Relaxed structures: GaAsO4

Films of GaAsO4 with (110) faces were cut to different thicknesses. Each has the bulk's composition, and bare surfaces. The in-plane lattice was held at the bulk's, and all atoms relaxed.

The (110) surface of GaAsO4 (C2221), 5.0 Å film, relaxed in r2SCAN:
12
Lattice="4.9894 0 0 0 7.1446 0 0 0 16.2142" pbc="T T F"
O 1.107 3.896 6.933
O 1.211 6.78 6.896
O 3.659 1.978 7.11
O 3.49 5.177 7.143
As 1.852 5.321 7.483
Ga 4.415 3.64 7.567
Ga 0.571 0.068 8.647
As 3.134 1.748 8.732
O 1.496 1.605 9.072
O 1.327 5.551 9.104
O 3.879 0.323 9.282
O 3.774 3.207 9.318

The (110) surface of GaAsO4 (C2221), 5.0 Å film, relaxed in PBEsol:
12
Lattice="4.9987 0 0 0 7.2229 0 0 0 16.2142" pbc="T T F"
O 1.109 3.934 6.949
O 1.218 6.842 6.884
O 3.672 2.016 7.088
O 3.499 5.232 7.144
As 1.85 5.376 7.498
Ga 4.415 3.685 7.578
Ga 0.581 0.074 8.636
As 3.145 1.764 8.717
O 1.496 1.621 9.07
O 1.323 5.628 9.126
O 3.887 0.322 9.265
O 3.778 3.231 9.33

The (110) surface of GaAsO4 (C2221), 5.0 Å film, relaxed in HSE06:
12
Lattice="5.1147 0 0 0 7.2679 0 0 0 16.2142" pbc="T T F"
O 0.909 4.043 6.874
O 1.145 6.904 6.942
O 3.346 5.181 6.98
O 3.664 2.004 7.123
As 1.747 5.4 7.425
Ga 4.338 3.723 7.451
Ga 0.773 0.089 8.763
As 3.364 1.766 8.789
O 1.447 5.637 9.091
O 1.766 1.547 9.234
O 4.202 0.41 9.34
O 3.966 3.27 9.272

The (110) surface of GaAsO4 (C2221), 10.0 Å film, relaxed in r2SCAN (doubtful):
24
Lattice="4.9894 0 0 0 7.1446 0 0 0 21.2127" pbc="T T F"
O 0.955 4.078 7.023
O 3.382 5.191 7.413
O 3.495 2.088 7.46
O 1.259 6.975 7.564
Ga 4.344 3.697 7.777
As 1.752 5.395 7.759
As 3.217 1.671 9.087
O 1.299 5.269 9.414
O 3.953 0.223 9.484
O 1.625 1.615 9.602
Ga 0.778 7.089 9.582
O 3.99 3.148 9.657
Ga 4.204 3.516 11.63
O 3.357 5.188 11.611
O 0.993 6.721 11.556
O 1.029 3.795 11.729
O 3.683 1.697 11.799
As 1.766 5.243 12.126
Ga 0.638 0.125 13.436
As 3.231 1.823 13.454
O 3.723 3.403 13.649
O 1.6 1.619 13.8
O 1.487 5.66 13.753
O 4.028 0.506 14.19

The (110) surface of GaAsO4 (C2221), 10.0 Å film, relaxed in PBEsol:
24
Lattice="4.9987 0 0 0 7.2229 0 0 0 21.2127" pbc="T T F"
O 0.96 4.112 7.033
O 3.397 5.246 7.405
O 3.518 2.115 7.46
O 1.268 7.036 7.558
Ga 4.348 3.739 7.79
As 1.757 5.444 7.771
As 3.234 1.694 9.1
O 1.3 5.337 9.437
O 3.963 0.225 9.487
O 1.625 1.634 9.599
Ga 0.789 7.174 9.558
O 3.996 3.192 9.667
O 0.996 6.804 11.546
O 3.367 5.246 11.614
Ga 4.203 3.563 11.655
O 1.029 3.836 11.726
O 3.692 1.725 11.775
As 1.758 5.305 12.113
Ga 0.644 0.128 13.423
As 3.234 1.832 13.441
O 3.724 3.425 13.655
O 1.595 1.634 13.808
O 1.474 5.727 13.753
O 4.032 0.501 14.179

The (110) surface of GaAsO4 (C2221), 10.0 Å film, relaxed in HSE06:
24
Lattice="5.1147 0 0 0 7.2679 0 0 0 21.2127" pbc="T T F"
O 0.835 4.185 7.065
O 3.308 5.211 7.353
O 3.579 2.116 7.473
O 1.231 7.048 7.534
Ga 4.331 3.773 7.747
As 1.701 5.471 7.752
As 3.368 1.7 9.107
O 1.365 5.421 9.427
O 4.166 0.29 9.491
O 1.781 1.582 9.604
O 4.078 3.204 9.645
Ga 0.857 7.24 9.556
O 3.327 5.216 11.609
O 1.029 6.838 11.568
Ga 4.251 3.606 11.656
O 0.942 3.924 11.722
O 3.742 1.787 11.786
As 1.74 5.334 12.106
Ga 0.777 0.139 13.465
As 3.406 1.837 13.46
O 3.877 3.414 13.679
O 1.529 5.75 13.739
O 1.8 1.577 13.86
O 4.272 0.551 14.147

The (110) surface of GaAsO4 (C2221), 15.0 Å film, relaxed in r2SCAN:
36
Lattice="4.9894 0 0 0 7.1446 0 0 0 26.2113" pbc="T T F"
O 0.927 4.132 6.678
O 3.713 2.188 7.527
O 3.408 5.152 7.571
As 1.754 5.291 7.592
O 1.393 6.937 7.616
Ga 4.58 3.794 7.993
As 3.174 1.69 9.052
O 0.878 4.952 9.078
O 1.547 1.659 9.423
Ga 0.724 7.042 9.442
O 3.903 0.271 9.569
O 3.875 3.113 9.806
O 1.14 6.742 11.242
Ga 4.165 3.601 11.584
O 0.954 3.921 11.789
O 3.325 5.194 11.87
As 1.672 5.415 12.112
O 3.564 2.139 12.461
O 1.415 5.712 13.75
As 3.307 1.842 14.099
O 1.654 1.621 14.341
O 4.025 0.349 14.422
Ga 0.814 0.029 14.627
O 3.839 3.17 14.969
O 1.104 6.685 16.405
O 1.076 3.843 16.642
Ga 4.255 3.469 16.769
O 3.432 5.232 16.789
O 4.101 1.38 17.133
As 1.805 5.262 17.16
Ga 0.399 0.222 18.218
O 1.571 1.579 18.64
As 3.225 1.718 18.619
O 3.586 3.364 18.595
O 1.266 5.76 18.684
O 4.052 0.56 19.533

The (110) surface of GaAsO4 (C2221), 15.0 Å film, relaxed in PBEsol:
36
Lattice="4.9987 0 0 0 7.2229 0 0 0 26.2113" pbc="T T F"
O 0.927 4.172 6.683
O 3.727 2.22 7.51
O 3.421 5.213 7.559
As 1.755 5.341 7.605
O 1.407 7.004 7.616
Ga 4.579 3.839 7.999
As 3.189 1.703 9.041
O 0.872 5.01 9.096
O 1.552 1.669 9.423
Ga 0.733 7.122 9.437
O 3.915 0.272 9.566
O 3.885 3.144 9.802
O 1.121 6.827 11.251
Ga 4.148 3.646 11.591
O 0.936 3.965 11.797
O 3.316 5.252 11.845
As 1.653 5.475 12.104
O 3.567 2.161 12.452
O 1.421 5.772 13.759
As 3.336 1.864 14.107
O 4.053 0.354 14.414
O 1.672 1.641 14.367
Ga 0.841 0.035 14.62
O 3.867 3.216 14.961
O 1.103 6.756 16.409
O 1.073 3.884 16.646
Ga 4.256 3.51 16.775
O 3.436 5.281 16.788
O 4.117 1.398 17.115
As 1.799 5.314 17.17
Ga 0.41 0.227 18.212
As 3.233 1.729 18.607
O 3.581 3.393 18.595
O 1.567 1.601 18.652
O 1.261 5.831 18.701
O 4.061 0.56 19.529
